Relaxed structures: Cd3ZnS3Te

Biaxial strain was applied to Cd3ZnS3Te in the (0001) plane. Positive strain is tensile. Indices refer to the conventional cell of the ordered crystal (P3m1). The atoms and the rest of the lattice relaxed, so that the only stress is the imposed one.

Cd3ZnS3Te (P3m1), relaxed in BEEF-vdW (VASP):
{"group": "P3m1", "cell": {"a": 4.244, "c": 14.09}, "sites": [["Cd", "1b", "1/3", "2/3", 0.4817], ["Cd", "1c", "2/3", "1/3", 0.2369], ["Cd", "1c", "2/3", "1/3", 0.7809], ["S", "1b", "1/3", "2/3", 0.1767], ["S", "1c", "2/3", "1/3", 0.4203], ["S", "1c", "2/3", "1/3", 0.9631], ["Te", "1b", "1/3", "2/3", 0.6854], ["Zn", "1b", "1/3", "2/3", 0.0091]]}

Cd3ZnS3Te (P3m1), relaxed in r2SCAN+D4 (our DFT code):
{"group": "P3m1", "cell": {"a": 4.158, "c": 13.784}, "sites": [["Cd", "1b", "1/3", "2/3", 0.4819], ["Cd", "1c", "2/3", "1/3", 0.2366], ["Cd", "1c", "2/3", "1/3", 0.7812], ["S", "1b", "1/3", "2/3", 0.1767], ["S", "1c", "2/3", "1/3", 0.4203], ["S", "1c", "2/3", "1/3", 0.9637], ["Te", "1b", "1/3", "2/3", 0.6852], ["Zn", "1b", "1/3", "2/3", 0.0083]]}

Cd3ZnS3Te (P3m1), relaxed in LDA (CP2K):
{"group": "P3m1", "cell": {"a": 4.109, "c": 13.672}, "sites": [["Cd", "1b", "1/3", "2/3", 0.4824], ["Cd", "1c", "2/3", "1/3", 0.2369], ["Cd", "1c", "2/3", "1/3", 0.7818], ["S", "1b", "1/3", "2/3", 0.1757], ["S", "1c", "2/3", "1/3", 0.4206], ["S", "1c", "2/3", "1/3", 0.964], ["Te", "1b", "1/3", "2/3", 0.6853], ["Zn", "1b", "1/3", "2/3", 0.0073]]}

Cd3ZnS3Te (P3m1), -3% biaxial strain in the (0001) plane, relaxed in r2SCAN (our DFT code):
{"group": "P3m1", "cell": {"a": 4.052, "c": 14.159}, "sites": [["Cd", "1b", "1/3", "2/3", 0.4855], ["Cd", "1c", "2/3", "1/3", 0.2396], ["Cd", "1c", "2/3", "1/3", 0.784], ["S", "1b", "1/3", "2/3", 0.1732], ["S", "1c", "2/3", "1/3", 0.4181], ["S", "1c", "2/3", "1/3", 0.9613], ["Te", "1b", "1/3", "2/3", 0.6832], ["Zn", "1b", "1/3", "2/3", 0.0092]]}

Cd3ZnS3Te (P3m1), -3% biaxial strain in the (0001) plane, relaxed in PBEsol (our DFT code):
{"group": "P3m1", "cell": {"a": 4.01, "c": 14.057}, "sites": [["Cd", "1b", "1/3", "2/3", 0.4855], ["Cd", "1c", "2/3", "1/3", 0.24], ["Cd", "1c", "2/3", "1/3", 0.7844], ["S", "1b", "1/3", "2/3", 0.1733], ["S", "1c", "2/3", "1/3", 0.4181], ["S", "1c", "2/3", "1/3", 0.961], ["Te", "1b", "1/3", "2/3", 0.6828], ["Zn", "1b", "1/3", "2/3", 0.0088]]}

Cd3ZnS3Te (P3m1), -3% biaxial strain in the (0001) plane, relaxed in BEEF-vdW (VASP):
{"group": "P3m1", "cell": {"a": 4.116, "c": 14.399}, "sites": [["Cd", "1b", "1/3", "2/3", 0.4851], ["Cd", "1c", "2/3", "1/3", 0.2396], ["Cd", "1c", "2/3", "1/3", 0.7838], ["S", "1b", "1/3", "2/3", 0.1734], ["S", "1c", "2/3", "1/3", 0.418], ["S", "1c", "2/3", "1/3", 0.9612], ["Te", "1b", "1/3", "2/3", 0.6832], ["Zn", "1b", "1/3", "2/3", 0.0096]]}

Cd3ZnS3Te (P3m1), -3% biaxial strain in the (0001) plane, relaxed in r2SCAN+D4 (our DFT code):
{"group": "P3m1", "cell": {"a": 4.033, "c": 14.121}, "sites": [["Cd", "1b", "1/3", "2/3", 0.4857], ["Cd", "1c", "2/3", "1/3", 0.2397], ["Cd", "1c", "2/3", "1/3", 0.7844], ["S", "1b", "1/3", "2/3", 0.173], ["S", "1c", "2/3", "1/3", 0.4179], ["S", "1c", "2/3", "1/3", 0.9613], ["Te", "1b", "1/3", "2/3", 0.683], ["Zn", "1b", "1/3", "2/3", 0.009]]}

Cd3ZnS3Te (P3m1), -3% biaxial strain in the (0001) plane, relaxed in LDA (CP2K):
{"group": "P3m1", "cell": {"a": 3.986, "c": 13.994}, "sites": [["Cd", "1b", "1/3", "2/3", 0.4862], ["Cd", "1c", "2/3", "1/3", 0.2399], ["Cd", "1c", "2/3", "1/3", 0.7847], ["S", "1b", "1/3", "2/3", 0.1722], ["S", "1c", "2/3", "1/3", 0.4181], ["S", "1c", "2/3", "1/3", 0.9616], ["Te", "1b", "1/3", "2/3", 0.6831], ["Zn", "1b", "1/3", "2/3", 0.0082]]}

Cd3ZnS3Te (P3m1), -1.5% biaxial strain in the (0001) plane, relaxed in r2SCAN (our DFT code):
{"group": "P3m1", "cell": {"a": 4.115, "c": 13.987}, "sites": [["Cd", "1b", "1/3", "2/3", 0.4838], ["Cd", "1c", "2/3", "1/3", 0.2381], ["Cd", "1c", "2/3", "1/3", 0.7823], ["S", "1b", "1/3", "2/3", 0.1751], ["S", "1c", "2/3", "1/3", 0.4193], ["S", "1c", "2/3", "1/3", 0.9624], ["Te", "1b", "1/3", "2/3", 0.6843], ["Zn", "1b", "1/3", "2/3", 0.0087]]}

Cd3ZnS3Te (P3m1), -1.5% biaxial strain in the (0001) plane, relaxed in PBEsol (our DFT code):
{"group": "P3m1", "cell": {"a": 4.072, "c": 13.894}, "sites": [["Cd", "1b", "1/3", "2/3", 0.4836], ["Cd", "1c", "2/3", "1/3", 0.2385], ["Cd", "1c", "2/3", "1/3", 0.783], ["S", "1b", "1/3", "2/3", 0.1751], ["S", "1c", "2/3", "1/3", 0.4194], ["S", "1c", "2/3", "1/3", 0.9622], ["Te", "1b", "1/3", "2/3", 0.6839], ["Zn", "1b", "1/3", "2/3", 0.0083]]}

Cd3ZnS3Te (P3m1), -1.5% biaxial strain in the (0001) plane, relaxed in BEEF-vdW (VASP):
{"group": "P3m1", "cell": {"a": 4.18, "c": 14.245}, "sites": [["Cd", "1b", "1/3", "2/3", 0.4834], ["Cd", "1c", "2/3", "1/3", 0.2383], ["Cd", "1c", "2/3", "1/3", 0.7824], ["S", "1b", "1/3", "2/3", 0.1751], ["S", "1c", "2/3", "1/3", 0.4192], ["S", "1c", "2/3", "1/3", 0.9622], ["Te", "1b", "1/3", "2/3", 0.6843], ["Zn", "1b", "1/3", "2/3", 0.0093]]}

Cd3ZnS3Te (P3m1), -1.5% biaxial strain in the (0001) plane, relaxed in r2SCAN+D4 (our DFT code):
{"group": "P3m1", "cell": {"a": 4.095, "c": 13.949}, "sites": [["Cd", "1b", "1/3", "2/3", 0.4839], ["Cd", "1c", "2/3", "1/3", 0.2382], ["Cd", "1c", "2/3", "1/3", 0.7827], ["S", "1b", "1/3", "2/3", 0.1749], ["S", "1c", "2/3", "1/3", 0.4191], ["S", "1c", "2/3", "1/3", 0.9625], ["Te", "1b", "1/3", "2/3", 0.6841], ["Zn", "1b", "1/3", "2/3", 0.0086]]}

Cd3ZnS3Te (P3m1), -1.5% biaxial strain in the (0001) plane, relaxed in LDA (CP2K):
{"group": "P3m1", "cell": {"a": 4.048, "c": 13.831}, "sites": [["Cd", "1b", "1/3", "2/3", 0.4843], ["Cd", "1c", "2/3", "1/3", 0.2384], ["Cd", "1c", "2/3", "1/3", 0.7833], ["S", "1b", "1/3", "2/3", 0.174], ["S", "1c", "2/3", "1/3", 0.4194], ["S", "1c", "2/3", "1/3", 0.9628], ["Te", "1b", "1/3", "2/3", 0.6842], ["Zn", "1b", "1/3", "2/3", 0.0077]]}

Cd3ZnS3Te (P3m1), +1.5% biaxial strain in the (0001) plane, relaxed in r2SCAN (our DFT code):
{"group": "P3m1", "cell": {"a": 4.24, "c": 13.663}, "sites": [["Cd", "1b", "1/3", "2/3", 0.4799], ["Cd", "1c", "2/3", "1/3", 0.235], ["Cd", "1c", "2/3", "1/3", 0.7792], ["S", "1b", "1/3", "2/3", 0.1787], ["S", "1c", "2/3", "1/3", 0.4215], ["S", "1c", "2/3", "1/3", 0.9647], ["Te", "1b", "1/3", "2/3", 0.6866], ["Zn", "1b", "1/3", "2/3", 0.0084]]}

Cd3ZnS3Te (P3m1), +1.5% biaxial strain in the (0001) plane, relaxed in PBEsol (our DFT code):
{"group": "P3m1", "cell": {"a": 4.196, "c": 13.567}, "sites": [["Cd", "1b", "1/3", "2/3", 0.4797], ["Cd", "1c", "2/3", "1/3", 0.2354], ["Cd", "1c", "2/3", "1/3", 0.7799], ["S", "1b", "1/3", "2/3", 0.1787], ["S", "1c", "2/3", "1/3", 0.4218], ["S", "1c", "2/3", "1/3", 0.9645], ["Te", "1b", "1/3", "2/3", 0.6863], ["Zn", "1b", "1/3", "2/3", 0.0077]]}

Cd3ZnS3Te (P3m1), +1.5% biaxial strain in the (0001) plane, relaxed in BEEF-vdW (VASP):
{"group": "P3m1", "cell": {"a": 4.307, "c": 13.939}, "sites": [["Cd", "1b", "1/3", "2/3", 0.4799], ["Cd", "1c", "2/3", "1/3", 0.2355], ["Cd", "1c", "2/3", "1/3", 0.7793], ["S", "1b", "1/3", "2/3", 0.1785], ["S", "1c", "2/3", "1/3", 0.4212], ["S", "1c", "2/3", "1/3", 0.964], ["Te", "1b", "1/3", "2/3", 0.6864], ["Zn", "1b", "1/3", "2/3", 0.0091]]}

Cd3ZnS3Te (P3m1), +1.5% biaxial strain in the (0001) plane, relaxed in r2SCAN+D4 (our DFT code):
{"group": "P3m1", "cell": {"a": 4.22, "c": 13.618}, "sites": [["Cd", "1b", "1/3", "2/3", 0.4798], ["Cd", "1c", "2/3", "1/3", 0.235], ["Cd", "1c", "2/3", "1/3", 0.7796], ["S", "1b", "1/3", "2/3", 0.1786], ["S", "1c", "2/3", "1/3", 0.4215], ["S", "1c", "2/3", "1/3", 0.9649], ["Te", "1b", "1/3", "2/3", 0.6864], ["Zn", "1b", "1/3", "2/3", 0.0081]]}

Cd3ZnS3Te (P3m1), +1.5% biaxial strain in the (0001) plane, relaxed in LDA (CP2K):
{"group": "P3m1", "cell": {"a": 4.171, "c": 13.507}, "sites": [["Cd", "1b", "1/3", "2/3", 0.4805], ["Cd", "1c", "2/3", "1/3", 0.2353], ["Cd", "1c", "2/3", "1/3", 0.7802], ["S", "1b", "1/3", "2/3", 0.1775], ["S", "1c", "2/3", "1/3", 0.4218], ["S", "1c", "2/3", "1/3", 0.9652], ["Te", "1b", "1/3", "2/3", 0.6865], ["Zn", "1b", "1/3", "2/3", 0.007]]}

Cd3ZnS3Te (P3m1), +3% biaxial strain in the (0001) plane, relaxed in r2SCAN (our DFT code):
{"group": "P3m1", "cell": {"a": 4.303, "c": 13.497}, "sites": [["Cd", "1b", "1/3", "2/3", 0.4779], ["Cd", "1c", "2/3", "1/3", 0.2334], ["Cd", "1c", "2/3", "1/3", 0.7776], ["S", "1b", "1/3", "2/3", 0.1805], ["S", "1c", "2/3", "1/3", 0.4226], ["S", "1c", "2/3", "1/3", 0.9659], ["Te", "1b", "1/3", "2/3", 0.6879], ["Zn", "1b", "1/3", "2/3", 0.0083]]}

Cd3ZnS3Te (P3m1), +3% biaxial strain in the (0001) plane, relaxed in PBEsol (our DFT code):
{"group": "P3m1", "cell": {"a": 4.258, "c": 13.401}, "sites": [["Cd", "1b", "1/3", "2/3", 0.4777], ["Cd", "1c", "2/3", "1/3", 0.2338], ["Cd", "1c", "2/3", "1/3", 0.7783], ["S", "1b", "1/3", "2/3", 0.1805], ["S", "1c", "2/3", "1/3", 0.4229], ["S", "1c", "2/3", "1/3", 0.9657], ["Te", "1b", "1/3", "2/3", 0.6875], ["Zn", "1b", "1/3", "2/3", 0.0075]]}

Cd3ZnS3Te (P3m1), +3% biaxial strain in the (0001) plane, relaxed in BEEF-vdW (VASP):
{"group": "P3m1", "cell": {"a": 4.371, "c": 13.787}, "sites": [["Cd", "1b", "1/3", "2/3", 0.4784], ["Cd", "1c", "2/3", "1/3", 0.2342], ["Cd", "1c", "2/3", "1/3", 0.7778], ["S", "1b", "1/3", "2/3", 0.18], ["S", "1c", "2/3", "1/3", 0.4223], ["S", "1c", "2/3", "1/3", 0.9648], ["Te", "1b", "1/3", "2/3", 0.6876], ["Zn", "1b", "1/3", "2/3", 0.009]]}

Cd3ZnS3Te (P3m1), +3% biaxial strain in the (0001) plane, relaxed in r2SCAN+D4 (our DFT code):
{"group": "P3m1", "cell": {"a": 4.282, "c": 13.449}, "sites": [["Cd", "1b", "1/3", "2/3", 0.4778], ["Cd", "1c", "2/3", "1/3", 0.2333], ["Cd", "1c", "2/3", "1/3", 0.7779], ["S", "1b", "1/3", "2/3", 0.1805], ["S", "1c", "2/3", "1/3", 0.4226], ["S", "1c", "2/3", "1/3", 0.9662], ["Te", "1b", "1/3", "2/3", 0.6876], ["Zn", "1b", "1/3", "2/3", 0.008]]}

Cd3ZnS3Te (P3m1), +3% biaxial strain in the (0001) plane, relaxed in LDA (CP2K):
{"group": "P3m1", "cell": {"a": 4.233, "c": 13.342}, "sites": [["Cd", "1b", "1/3", "2/3", 0.4785], ["Cd", "1c", "2/3", "1/3", 0.2337], ["Cd", "1c", "2/3", "1/3", 0.7786], ["S", "1b", "1/3", "2/3", 0.1793], ["S", "1c", "2/3", "1/3", 0.4229], ["S", "1c", "2/3", "1/3", 0.9664], ["Te", "1b", "1/3", "2/3", 0.6877], ["Zn", "1b", "1/3", "2/3", 0.0068]]}

Cd3ZnS3Te (P3m1), +3% biaxial strain in the (0001) plane, other dimensions held, relaxed in r2SCAN (our DFT code):
{"group": "P3m1", "cell": {"a": 4.303, "c": 13.826}, "sites": [["Cd", "1b", "1/3", "2/3", 0.4799], ["Cd", "1c", "2/3", "1/3", 0.235], ["Cd", "1c", "2/3", "1/3", 0.7783], ["S", "1b", "1/3", "2/3", 0.1788], ["S", "1c", "2/3", "1/3", 0.4214], ["S", "1c", "2/3", "1/3", 0.9639], ["Te", "1b", "1/3", "2/3", 0.6873], ["Zn", "1b", "1/3", "2/3", 0.0093]]}

Cd3ZnS3Te (P3m1), +3% biaxial strain in the (0001) plane, other dimensions held, relaxed in PBEsol (our DFT code):
{"group": "P3m1", "cell": {"a": 4.258, "c": 13.731}, "sites": [["Cd", "1b", "1/3", "2/3", 0.4798], ["Cd", "1c", "2/3", "1/3", 0.2355], ["Cd", "1c", "2/3", "1/3", 0.7789], ["S", "1b", "1/3", "2/3", 0.1789], ["S", "1c", "2/3", "1/3", 0.4217], ["S", "1c", "2/3", "1/3", 0.9636], ["Te", "1b", "1/3", "2/3", 0.687], ["Zn", "1b", "1/3", "2/3", 0.0086]]}

Cd3ZnS3Te (P3m1), +3% biaxial strain in the (0001) plane, other dimensions held, relaxed in BEEF-vdW (VASP):
{"group": "P3m1", "cell": {"a": 4.371, "c": 14.092}, "sites": [["Cd", "1b", "1/3", "2/3", 0.4802], ["Cd", "1c", "2/3", "1/3", 0.2356], ["Cd", "1c", "2/3", "1/3", 0.7785], ["S", "1b", "1/3", "2/3", 0.1784], ["S", "1c", "2/3", "1/3", 0.4213], ["S", "1c", "2/3", "1/3", 0.9631], ["Te", "1b", "1/3", "2/3", 0.6872], ["Zn", "1b", "1/3", "2/3", 0.0096]]}

Cd3ZnS3Te (P3m1), +3% biaxial strain in the (0001) plane, other dimensions held, relaxed in r2SCAN+D4 (our DFT code):
{"group": "P3m1", "cell": {"a": 4.282, "c": 13.784}, "sites": [["Cd", "1b", "1/3", "2/3", 0.4799], ["Cd", "1c", "2/3", "1/3", 0.235], ["Cd", "1c", "2/3", "1/3", 0.7787], ["S", "1b", "1/3", "2/3", 0.1787], ["S", "1c", "2/3", "1/3", 0.4214], ["S", "1c", "2/3", "1/3", 0.9641], ["Te", "1b", "1/3", "2/3", 0.6871], ["Zn", "1b", "1/3", "2/3", 0.009]]}

Cd3ZnS3Te (P3m1), +3% biaxial strain in the (0001) plane, other dimensions held, relaxed in LDA (CP2K):
{"group": "P3m1", "cell": {"a": 4.233, "c": 13.67}, "sites": [["Cd", "1b", "1/3", "2/3", 0.4805], ["Cd", "1c", "2/3", "1/3", 0.2353], ["Cd", "1c", "2/3", "1/3", 0.7793], ["S", "1b", "1/3", "2/3", 0.1777], ["S", "1c", "2/3", "1/3", 0.4218], ["S", "1c", "2/3", "1/3", 0.9643], ["Te", "1b", "1/3", "2/3", 0.6873], ["Zn", "1b", "1/3", "2/3", 0.0079]]}
